Relaxed structures: TaWSe4

One point defect at a time was put into TaWSe4: Ta vacancy; H interstitial. The perfect cell has 36 atoms. Its lattice was held, and the atoms relaxed.

TaWSe4 (P-3m1), relaxed in rev-vdW-DF2 (VASP):
{"group": "P-3m1", "cell": {"a": 3.376, "c": 25.976}, "sites": [["Se", "2d", "1/3", "2/3", 0.0598], ["Se", "2d", "1/3", "2/3", 0.1913], ["Se", "2d", "1/3", "2/3", 0.5607], ["Se", "2d", "1/3", "2/3", 0.6885], ["Ta", "2d", "1/3", "2/3", 0.8744], ["W", "2d", "1/3", "2/3", 0.3754]]}

A neutral Ta vacancy in TaWSe4 (P-3m1), 36-atom cell, relaxed in r2SCAN+D3(BJ) (VASP):
{"group": "P31m", "cell": {"a": 5.847, "c": 25.958}, "sites": [["Se", "1a", 0, 0, 0.3123], ["Se", "1a", 0, 0, 0.4384], ["Se", "1a", 0, 0, 0.8099], ["Se", "1a", 0, 0, 0.9397], ["Se", "2b", "1/3", "2/3", 0.3121], ["Se", "2b", "1/3", "2/3", 0.4384], ["Se", "2b", "1/3", "2/3", 0.8098], ["Se", "2b", "1/3", "2/3", 0.9399], ["Se", "3c", 0, 0.3301, 0.1885], ["Se", "3c", 0, 0.3301, 0.0624], ["Se", "3c", 0, 0.3333, 0.6875], ["Se", "3c", 0, 0.3333, 0.5613], ["Ta", "2b", "1/3", "2/3", 0.1254], ["Ta", "3c", 0, 0.3337, 0.8749], ["W", "1a", 0, 0, 0.6244], ["W", "2b", "1/3", "2/3", 0.6244], ["W", "3c", 0, 0.3336, 0.3754]]}

A neutral Ta vacancy in TaWSe4 (P-3m1), 36-atom cell, relaxed in rev-vdW-DF2 (VASP):
{"group": "P31m", "cell": {"a": 5.848, "c": 25.976}, "sites": [["Se", "1a", 0, 0, 0.3112], ["Se", "1a", 0, 0, 0.4388], ["Se", "1a", 0, 0, 0.8095], ["Se", "1a", 0, 0, 0.9408], ["Se", "2b", "1/3", "2/3", 0.311], ["Se", "2b", "1/3", "2/3", 0.4389], ["Se", "2b", "1/3", "2/3", 0.8094], ["Se", "2b", "1/3", "2/3", 0.9411], ["Se", "3c", 0, 0.327, 0.0615], ["Se", "3c", 0, 0.3272, 0.189], ["Se", "3c", 0, 0.3333, 0.6885], ["Se", "3c", 0, 0.3333, 0.5607], ["Ta", "2b", "1/3", "2/3", 0.1251], ["Ta", "3c", 0, 0.3337, 0.8753], ["W", "1a", 0, 0, 0.6246], ["W", "2b", "1/3", "2/3", 0.6246], ["W", "3c", 0, 0.3338, 0.375]]}

A neutral H interstitial in TaWSe4 (P-3m1), 36-atom cell, relaxed in r2SCAN+D3(BJ) (VASP):
{"group": "P31m", "cell": {"a": 5.847, "c": 25.958}, "sites": [["H", "1a", 0, 0, 0.3735], ["Se", "3c", 0, 0.3334, 0.8102], ["Se", "3c", 0, 0.3334, 0.9401], ["Se", "3c", 0, 0.3393, 0.4378], ["Se", "3c", 0, 0.3395, 0.3096], ["Se", "3c", 0, 0.6665, 0.062], ["Se", "3c", 0, 0.6666, 0.1917], ["Se", "3c", 0, 0.6667, 0.6877], ["Se", "3c", 0, 0.6668, 0.5613], ["Ta", "3c", 0, 0.333, 0.1266], ["Ta", "3c", 0, 0.6668, 0.8752], ["W", "3c", 0, 0.3334, 0.6244], ["W", "3c", 0, 0.6676, 0.3739]]}

A neutral H interstitial in TaWSe4 (P-3m1), 36-atom cell, relaxed in rev-vdW-DF2 (VASP):
{"group": "P31m", "cell": {"a": 5.848, "c": 25.976}, "sites": [["H", "1a", 0, 0, 0.373], ["Se", "3c", 0, 0.3333, 0.9411], ["Se", "3c", 0, 0.3333, 0.8096], ["Se", "3c", 0, 0.3383, 0.4385], ["Se", "3c", 0, 0.3386, 0.3082], ["Se", "3c", 0, 0.6665, 0.0613], ["Se", "3c", 0, 0.6666, 0.1927], ["Se", "3c", 0, 0.6667, 0.6886], ["Se", "3c", 0, 0.6668, 0.5607], ["Ta", "3c", 0, 0.333, 0.1268], ["Ta", "3c", 0, 0.6667, 0.8754], ["W", "3c", 0, 0.3334, 0.6245], ["W", "3c", 0, 0.6663, 0.3735]]}
